Orthorhombic CuNi5Ag6Al4 from first principles

CuNi5Ag6Al4 was derived from Cu3Al (Pmmn) by making a 1 + 1 superlattice of Cu and Ag (100) planes, then replacing 83.3% of the Cu by Ni in an ordered pattern.

Method
We optimised the atoms and lattice with plane-wave r2SCAN in our DFT code, keeping the symmetry. For comparison we relaxed it with the hybrid HSE06 (our DFT code) and PBEsol (our DFT code).

Computing times, on virtual CPUs of a shared Intel Xeon server
Method | k-points | One run
r2SCAN (our DFT code) | 6×6×6 | 3.1 min on 2 CPUs
r2SCAN (VASP) | 6×6×6 | not given
PBEsol (our DFT code) | 6×6×6 | 3.2 min on 1 CPU
r2SCAN+rVV10 (our DFT code) | 6×6×6 | 2.3 min on 2 CPUs
HSE06 (our DFT code) | 6×6×6 | 2.2 min on 12 CPUs
One run is the wall time to compute the 16-atom cell from scratch, at fixed geometry with those k-points, plus any analysis of its bands, orbitals and charges, which differs between methods.

The properties listed below are for a state with no moment on Ni. HSE06 tends to make a metal's bands too wide and its moments too large, so a GGA is often nearer to measurement. The density of states is a broadened average over interpolated bands, and can be 20% or more from the value at the Fermi level itself.

Structure
data_CuNi5Ag6Al4
_symmetry_space_group_name_H-M 'Fmm2'
_symmetry_Int_Tables_number 42
_cell_length_a 8.636
_cell_length_b 11.014
_cell_length_c 9.33
_cell_angle_alpha 90
_cell_angle_beta 90
_cell_angle_gamma 90
loop_
_atom_site_label
_atom_site_fract_x
_atom_site_fract_y
_atom_site_fract_z
Al1 0.2439 0 0.4112
Al2 0 0.2585 0.0886
Ag1 0.25 0.25 0.4113
Cu1 0 0 0.0753
Ni1 0 0 0.5797
Ag2 0.2463 0.1219 0.1639
Ni2 0 0.3843 0.34
Ni3 0 0.1179 0.3436

Properties
Property | Method and value
Formation energy (eV/atom) | r2SCAN gives −0.051, HSE06 gives −0.061, PBEsol gives −0.115
Volume per atom (Å³) | r2SCAN gives 13.87, HSE06 gives 14.03, PBEsol gives 13.66
Bulk modulus (GPa) | PBEsol gives 149
Density of states within 0.4 eV of E_F (states/eV per atom) | r2SCAN gives 0.48, HSE06 gives 0.32, PBEsol gives 0.50

It has no band gap in r2SCAN. It has none in HSE06 either. The force field EAM disagrees on the volume per atom, giving 15.16 Å³.

Stability
At 0 K, PBEsol finds no imaginary vibration at the zone centre, though the machine-learned potential MACE-MPA-0 finds it unstable, with imaginary vibration in a supercell of 64 atoms (down to 25i cm⁻¹). Its r2SCAN energy of mixing from Cu3Ag3Al2 and Ni3Ag3Al2 in the Pmm2 structure is −5 meV/atom.